Relaxed structures: Nd2O3

Biaxial strain was applied to Nd2O3 in the (0001) plane. Positive strain is tensile. The atoms and the rest of the lattice relaxed, so that the only stress is the imposed one.

Nd2O3 (P-3m1), +0.5% biaxial strain in the (0001) plane, spin-polarized, relaxed in PBEsol (VASP):
{"group": "P-3m1", "cell": {"a": 3.772, "c": 5.883}, "sites": [["Nd", "2d", "1/3", "2/3", 0.2441], ["O", "1a", 0, 0, 0], ["O", "2d", "1/3", "2/3", 0.647]]}

Nd2O3 (P-3m1), +1% biaxial strain in the (0001) plane, spin-polarized, relaxed in PBEsol (VASP):
{"group": "P-3m1", "cell": {"a": 3.79, "c": 5.848}, "sites": [["Nd", "2d", "1/3", "2/3", 0.244], ["O", "1a", 0, 0, 0], ["O", "2d", "1/3", "2/3", 0.6479]]}

Nd2O3 (P-3m1), +1.5% biaxial strain in the (0001) plane, spin-polarized, relaxed in PBEsol (VASP):
{"group": "P-3m1", "cell": {"a": 3.809, "c": 5.869}, "sites": [["Nd", "2d", "1/3", "2/3", 0.2448], ["O", "1a", 0, 0, 0], ["O", "2d", "1/3", "2/3", 0.6468]]}

Nd2O3 (P-3m1), +1.5% biaxial strain in the (0001) plane, other dimensions held, spin-polarized, relaxed in PBEsol (VASP):
{"group": "P-3m1", "cell": {"a": 3.809, "c": 5.917}, "sites": [["Nd", "2d", "1/3", "2/3", 0.2455], ["O", "1a", 0, 0, 0], ["O", "2d", "1/3", "2/3", 0.6472]]}
